Relaxed structures: Y3BiO4Se2

Biaxial strain was applied to Y3BiO4Se2 in the (010) plane. Positive strain is tensile. Indices refer to the conventional cell of the ordered crystal (Amm2). On the tetragonal axes of the simpler crystal in which Y and Bi aren't told apart, (010) is of the type {110}. The atoms and the rest of the lattice relaxed, so that the only stress is the imposed one.

Y3BiO4Se2 (Amm2), relaxed in r2SCAN (VASP):
{"group": "Amm2", "cell": {"a": 5.424, "b": 5.429, "c": 12.106}, "sites": [["Bi", "2a", 0, 0, 0.6535], ["O", "8f", 0.2502, 0.2495, 0.2515], ["Se", "2a", 0, 0, 0.9945], ["Se", "2b", 0.5, 0, 0.4927], ["Y", "2a", 0, 0, 0.3491], ["Y", "2b", 0.5, 0, 0.158], ["Y", "2b", 0.5, 0, 0.8463]]}

Y3BiO4Se2 (Amm2), relaxed in LDA (CP2K):
{"group": "Amm2", "cell": {"a": 5.345, "b": 5.349, "c": 11.849}, "sites": [["Bi", "2a", 0, 0, 0.6483], ["O", "8f", 0.2517, 0.248, 0.2523], ["Se", "2a", 0, 0, 0.9956], ["Se", "2b", 0.5, 0, 0.4935], ["Y", "2a", 0, 0, 0.3486], ["Y", "2b", 0.5, 0, 0.1576], ["Y", "2b", 0.5, 0, 0.847]]}

Y3BiO4Se2 (Amm2), -1% biaxial strain in the (010) plane, relaxed in r2SCAN (VASP):
{"group": "Amm2", "cell": {"a": 5.37, "b": 5.458, "c": 11.984}, "sites": [["Bi", "2a", 0, 0, 0.6527], ["O", "8f", 0.25, 0.2495, 0.2514], ["Se", "2a", 0, 0, 0.9951], ["Se", "2b", 0.5, 0, 0.4927], ["Y", "2a", 0, 0, 0.35], ["Y", "2b", 0.5, 0, 0.1573], ["Y", "2b", 0.5, 0, 0.8467]]}

Y3BiO4Se2 (Amm2), -1% biaxial strain in the (010) plane, relaxed in PBEsol (VASP):
{"group": "Amm2", "cell": {"a": 5.331, "b": 5.419, "c": 11.85}, "sites": [["Bi", "2a", 0, 0, 0.6495], ["O", "8f", 0.2503, 0.2492, 0.2517], ["Se", "2a", 0, 0, 0.9963], ["Se", "2b", 0.5, 0, 0.4937], ["Y", "2a", 0, 0, 0.3497], ["Y", "2b", 0.5, 0, 0.157], ["Y", "2b", 0.5, 0, 0.847]]}

Y3BiO4Se2 (Amm2), -1% biaxial strain in the (010) plane, relaxed in r2SCAN+rVV10 (VASP):
{"group": "Amm2", "cell": {"a": 5.353, "b": 5.442, "c": 11.911}, "sites": [["Bi", "2a", 0, 0, 0.652], ["O", "8f", 0.2498, 0.2496, 0.2514], ["Se", "2a", 0, 0, 0.9952], ["Se", "2b", 0.5, 0, 0.4929], ["Y", "2a", 0, 0, 0.3507], ["Y", "2b", 0.5, 0, 0.1566], ["Y", "2b", 0.5, 0, 0.8472]]}

Y3BiO4Se2 (Amm2), -1% biaxial strain in the (010) plane, relaxed in LDA (CP2K):
{"group": "Amm2", "cell": {"a": 5.292, "b": 5.379, "c": 11.731}, "sites": [["Bi", "2a", 0, 0, 0.6477], ["O", "8f", 0.2514, 0.2481, 0.2522], ["Se", "2a", 0, 0, 0.996], ["Se", "2b", 0.5, 0, 0.4933], ["Y", "2a", 0, 0, 0.3497], ["Y", "2b", 0.5, 0, 0.1568], ["Y", "2b", 0.5, 0, 0.8474]]}

Y3BiO4Se2 (Amm2), -0.5% biaxial strain in the (010) plane, relaxed in r2SCAN (VASP):
{"group": "Amm2", "cell": {"a": 5.397, "b": 5.443, "c": 12.045}, "sites": [["Bi", "2a", 0, 0, 0.6531], ["O", "8f", 0.25, 0.2495, 0.2515], ["Se", "2a", 0, 0, 0.9948], ["Se", "2b", 0.5, 0, 0.4927], ["Y", "2a", 0, 0, 0.3495], ["Y", "2b", 0.5, 0, 0.1576], ["Y", "2b", 0.5, 0, 0.8465]]}

Y3BiO4Se2 (Amm2), -0.5% biaxial strain in the (010) plane, relaxed in PBEsol (VASP):
{"group": "Amm2", "cell": {"a": 5.358, "b": 5.404, "c": 11.91}, "sites": [["Bi", "2a", 0, 0, 0.6499], ["O", "8f", 0.2505, 0.2491, 0.2517], ["Se", "2a", 0, 0, 0.9961], ["Se", "2b", 0.5, 0, 0.4938], ["Y", "2a", 0, 0, 0.3491], ["Y", "2b", 0.5, 0, 0.1573], ["Y", "2b", 0.5, 0, 0.8468]]}

Y3BiO4Se2 (Amm2), -0.5% biaxial strain in the (010) plane, relaxed in r2SCAN+rVV10 (VASP):
{"group": "Amm2", "cell": {"a": 5.38, "b": 5.427, "c": 11.971}, "sites": [["Bi", "2a", 0, 0, 0.6524], ["O", "8f", 0.2499, 0.2495, 0.2514], ["Se", "2a", 0, 0, 0.9949], ["Se", "2b", 0.5, 0, 0.4929], ["Y", "2a", 0, 0, 0.3503], ["Y", "2b", 0.5, 0, 0.1569], ["Y", "2b", 0.5, 0, 0.847]]}

Y3BiO4Se2 (Amm2), -0.5% biaxial strain in the (010) plane, relaxed in LDA (CP2K):
{"group": "Amm2", "cell": {"a": 5.318, "b": 5.364, "c": 11.79}, "sites": [["Bi", "2a", 0, 0, 0.648], ["O", "8f", 0.2515, 0.2481, 0.2523], ["Se", "2a", 0, 0, 0.9958], ["Se", "2b", 0.5, 0, 0.4934], ["Y", "2a", 0, 0, 0.3492], ["Y", "2b", 0.5, 0, 0.1572], ["Y", "2b", 0.5, 0, 0.8472]]}

Y3BiO4Se2 (Amm2), +0.5% biaxial strain in the (010) plane, relaxed in r2SCAN (VASP):
{"group": "Amm2", "cell": {"a": 5.452, "b": 5.414, "c": 12.166}, "sites": [["Bi", "2a", 0, 0, 0.346], ["O", "8f", 0.2502, 0.2494, 0.7485], ["Se", "2a", 0, 0, 0.0059], ["Se", "2b", 0.5, 0, 0.5073], ["Y", "2a", 0, 0, 0.6513], ["Y", "2b", 0.5, 0, 0.1539], ["Y", "2b", 0.5, 0, 0.8416]]}

Y3BiO4Se2 (Amm2), +0.5% biaxial strain in the (010) plane, relaxed in PBEsol (VASP):
{"group": "Amm2", "cell": {"a": 5.412, "b": 5.375, "c": 12.029}, "sites": [["Bi", "2a", 0, 0, 0.3494], ["O", "8f", 0.2507, 0.2491, 0.7482], ["Se", "2a", 0, 0, 0.0043], ["Se", "2b", 0.5, 0, 0.506], ["Y", "2a", 0, 0, 0.6519], ["Y", "2b", 0.5, 0, 0.1536], ["Y", "2b", 0.5, 0, 0.8419]]}

Y3BiO4Se2 (Amm2), +0.5% biaxial strain in the (010) plane, relaxed in r2SCAN+rVV10 (VASP):
{"group": "Amm2", "cell": {"a": 5.435, "b": 5.397, "c": 12.091}, "sites": [["Bi", "2a", 0, 0, 0.3467], ["O", "8f", 0.2501, 0.2494, 0.7485], ["Se", "2a", 0, 0, 0.0057], ["Se", "2b", 0.5, 0, 0.507], ["Y", "2a", 0, 0, 0.6506], ["Y", "2b", 0.5, 0, 0.1534], ["Y", "2b", 0.5, 0, 0.8424]]}

Y3BiO4Se2 (Amm2), +0.5% biaxial strain in the (010) plane, relaxed in LDA (CP2K):
{"group": "Amm2", "cell": {"a": 5.372, "b": 5.334, "c": 11.909}, "sites": [["Bi", "2a", 0, 0, 0.3514], ["O", "8f", 0.2518, 0.248, 0.7476], ["Se", "2a", 0, 0, 0.0046], ["Se", "2b", 0.5, 0, 0.5063], ["Y", "2a", 0, 0, 0.6519], ["Y", "2b", 0.5, 0, 0.1532], ["Y", "2b", 0.5, 0, 0.842]]}

Y3BiO4Se2 (Amm2), +1% biaxial strain in the (010) plane, relaxed in r2SCAN (VASP):
{"group": "Amm2", "cell": {"a": 5.479, "b": 5.4, "c": 12.227}, "sites": [["Bi", "2a", 0, 0, 0.3456], ["O", "8f", 0.2504, 0.2494, 0.7484], ["Se", "2a", 0, 0, 0.0062], ["Se", "2b", 0.5, 0, 0.5073], ["Y", "2a", 0, 0, 0.6517], ["Y", "2b", 0.5, 0, 0.1541], ["Y", "2b", 0.5, 0, 0.8413]]}

Y3BiO4Se2 (Amm2), +1% biaxial strain in the (010) plane, relaxed in PBEsol (VASP):
{"group": "Amm2", "cell": {"a": 5.439, "b": 5.361, "c": 12.089}, "sites": [["Bi", "2a", 0, 0, 0.349], ["O", "8f", 0.2509, 0.2491, 0.7482], ["Se", "2a", 0, 0, 0.0045], ["Se", "2b", 0.5, 0, 0.5059], ["Y", "2a", 0, 0, 0.6524], ["Y", "2b", 0.5, 0, 0.1538], ["Y", "2b", 0.5, 0, 0.8416]]}

Y3BiO4Se2 (Amm2), +1% biaxial strain in the (010) plane, relaxed in r2SCAN+rVV10 (VASP):
{"group": "Amm2", "cell": {"a": 5.462, "b": 5.383, "c": 12.151}, "sites": [["Bi", "2a", 0, 0, 0.3462], ["O", "8f", 0.2503, 0.2494, 0.7485], ["Se", "2a", 0, 0, 0.006], ["Se", "2b", 0.5, 0, 0.507], ["Y", "2a", 0, 0, 0.6511], ["Y", "2b", 0.5, 0, 0.1536], ["Y", "2b", 0.5, 0, 0.8421]]}

Y3BiO4Se2 (Amm2), +1% biaxial strain in the (010) plane, relaxed in LDA (CP2K):
{"group": "Amm2", "cell": {"a": 5.398, "b": 5.32, "c": 11.968}, "sites": [["Bi", "2a", 0, 0, 0.3511], ["O", "8f", 0.252, 0.248, 0.7476], ["Se", "2a", 0, 0, 0.0048], ["Se", "2b", 0.5, 0, 0.5062], ["Y", "2a", 0, 0, 0.6525], ["Y", "2b", 0.5, 0, 0.1534], ["Y", "2b", 0.5, 0, 0.8416]]}

Y3BiO4Se2 (Amm2), +1% biaxial strain in the (010) plane, other dimensions held, relaxed in r2SCAN (VASP):
{"group": "Amm2", "cell": {"a": 5.479, "b": 5.429, "c": 12.227}, "sites": [["Bi", "2a", 0, 0, 0.3454], ["O", "8f", 0.2503, 0.2494, 0.7484], ["Se", "2a", 0, 0, 0.006], ["Se", "2b", 0.5, 0, 0.5075], ["Y", "2a", 0, 0, 0.652], ["Y", "2b", 0.5, 0, 0.1544], ["Y", "2b", 0.5, 0, 0.8409]]}

Y3BiO4Se2 (Amm2), +1% biaxial strain in the (010) plane, other dimensions held, relaxed in PBEsol (VASP):
{"group": "Amm2", "cell": {"a": 5.439, "b": 5.389, "c": 12.089}, "sites": [["Bi", "2a", 0, 0, 0.3489], ["O", "8f", 0.2509, 0.249, 0.7482], ["Se", "2a", 0, 0, 0.0043], ["Se", "2b", 0.5, 0, 0.506], ["Y", "2a", 0, 0, 0.6527], ["Y", "2b", 0.5, 0, 0.1542], ["Y", "2b", 0.5, 0, 0.8412]]}

Y3BiO4Se2 (Amm2), +1% biaxial strain in the (010) plane, other dimensions held, relaxed in r2SCAN+rVV10 (VASP):
{"group": "Amm2", "cell": {"a": 5.462, "b": 5.412, "c": 12.151}, "sites": [["Bi", "2a", 0, 0, 0.346], ["O", "8f", 0.2503, 0.2494, 0.7485], ["Se", "2a", 0, 0, 0.0059], ["Se", "2b", 0.5, 0, 0.5071], ["Y", "2a", 0, 0, 0.6513], ["Y", "2b", 0.5, 0, 0.1539], ["Y", "2b", 0.5, 0, 0.8417]]}

Y3BiO4Se2 (Amm2), +1% biaxial strain in the (010) plane, other dimensions held, relaxed in LDA (CP2K):
{"group": "Amm2", "cell": {"a": 5.398, "b": 5.349, "c": 11.968}, "sites": [["Bi", "2a", 0, 0, 0.6491], ["O", "8f", 0.252, 0.248, 0.2524], ["Se", "2a", 0, 0, 0.9954], ["Se", "2b", 0.5, 0, 0.4937], ["Y", "2a", 0, 0, 0.3472], ["Y", "2b", 0.5, 0, 0.1587], ["Y", "2b", 0.5, 0, 0.8462]]}
